Relaxed structures: CdGeAs2

In CdGeAs2, a fraction x of the Cd atoms was replaced by Zn. Every composition used one cell of 8 atoms with 2 of these sites, and the atoms and the lattice relaxed.

ZnCdGe2As4 (I-4), relaxed in PBE (VASP):
{"group": "I-4", "cell": {"a": 5.903, "c": 11.482}, "sites": [["As", "8g", 0.2372, 0.7612, 0.1297], ["Cd", "2b", 0, 0, 0.5], ["Ge", "2a", 0, 0, 0], ["Ge", "2c", 0, 0.5, 0.25], ["Zn", "2d", 0, 0.5, 0.75]]}
